Relaxed structures: Ba2HfTaO6

In Ba2HfTaO6, one O atom in 18 (next to 1 Hf and 1 Ta) was replaced by P or Cl. All runs used one cell of 30 atoms, in which the atoms and the lattice relaxed.

P substituting for O (next to 1 Hf and 1 Ta) in Ba2HfTaO6 (P4/mmm), 1 in 18, relaxed in PBE (Quantum ESPRESSO):
{"group": "Cmm2", "cell": {"a": 5.899, "b": 17.636, "c": 8.707}, "sites": [["Ba", "2a", 0, 0, 0.2489], ["Ba", "2a", 0, 0, 0.7467], ["Ba", "4e", 0, 0.327, 0.7504], ["Ba", "4e", 0, 0.332, 0.2478], ["Hf", "2b", 0, 0.5, 0.4769], ["Hf", "4e", 0, 0.166, 0.492], ["O", "2b", 0, 0.5, 0.2443], ["O", "4c", 0.25, 0.25, 0.5098], ["O", "4c", 0.25, 0.25, 0.9963], ["O", "4e", 0, 0.1611, 0.7647], ["O", "4e", 0, 0.1748, 0.2446], ["O", "8f", 0.2457, 0.0852, 0.0214], ["O", "8f", 0.247, 0.0847, 0.4773], ["P", "2b", 0, 0.5, 0.7535], ["Ta", "2b", 0, 0.5, 0.0167], ["Ta", "4e", 0, 0.1653, 0.0034]]}

Cl substituting for O (next to 1 Hf and 1 Ta) in Ba2HfTaO6 (P4/mmm), 1 in 18, relaxed in PBE (Quantum ESPRESSO):
{"group": "Cmm2", "cell": {"a": 5.89, "b": 17.627, "c": 8.653}, "sites": [["Ba", "2a", 0, 0, 0.2462], ["Ba", "2a", 0, 0, 0.7525], ["Ba", "4e", 0, 0.3244, 0.7522], ["Ba", "4e", 0, 0.3295, 0.2468], ["Cl", "2b", 0, 0.5, 0.7495], ["Hf", "2b", 0, 0.5, 0.472], ["Hf", "4e", 0, 0.1654, 0.498], ["O", "2b", 0, 0.5, 0.2468], ["O", "4c", 0.25, 0.25, 0.5061], ["O", "4c", 0.25, 0.25, 0.9975], ["O", "4e", 0, 0.1636, 0.7551], ["O", "4e", 0, 0.1702, 0.2469], ["O", "8f", 0.2478, 0.0839, 0.0101], ["O", "8f", 0.2493, 0.0833, 0.4906], ["Ta", "2b", 0, 0.5, 0.0202], ["Ta", "4e", 0, 0.1649, 0.0024]]}
